Relaxed structures: Zr3N4

In Zr3N4, every N atom was replaced by P or As. Each began in the structure of Zr3N4, and the atoms and the lattice relaxed within its symmetry.

Zr3N4 (I-43d), relaxed in mBEEF (VASP):
{"group": "I-43d", "cell": {"a": 6.775}, "sites": [["N", "16c", 0.0618, 0.4382, 0.5618], ["Zr", "12b", 0, 0.25, 0.875]]}

Zr3P4 (I-43d), relaxed in mBEEF (VASP):
{"group": "I-43d", "cell": {"a": 7.852}, "sites": [["P", "16c", 0.0807, 0.4193, 0.5807], ["Zr", "12b", 0, 0.25, 0.875]]}

Zr3P4 (I-43d), relaxed in HISS (our DFT code):
{"group": "I-43d", "cell": {"a": 7.839}, "sites": [["P", "16c", 0.0803, 0.4197, 0.5803], ["Zr", "12b", 0, 0.25, 0.875]]}

Zr3P4 (I-43d), relaxed in HSE06 (our DFT code):
{"group": "I-43d", "cell": {"a": 7.847}, "sites": [["P", "16c", 0.0806, 0.4194, 0.5806], ["Zr", "12b", 0, 0.25, 0.875]]}

Zr3As4 (I-43d), relaxed in mBEEF (VASP):
{"group": "I-43d", "cell": {"a": 8.103}, "sites": [["As", "16c", 0.0804, 0.4196, 0.5804], ["Zr", "12b", 0, 0.25, 0.875]]}

Zr3As4 (I-43d), relaxed in HISS (our DFT code):
{"group": "I-43d", "cell": {"a": 8.113}, "sites": [["As", "16c", 0.0794, 0.4206, 0.5794], ["Zr", "12b", 0, 0.25, 0.875]]}

Zr3As4 (I-43d), relaxed in HSE06 (our DFT code):
{"group": "I-43d", "cell": {"a": 8.126}, "sites": [["As", "16c", 0.0798, 0.4202, 0.5798], ["Zr", "12b", 0, 0.25, 0.875]]}
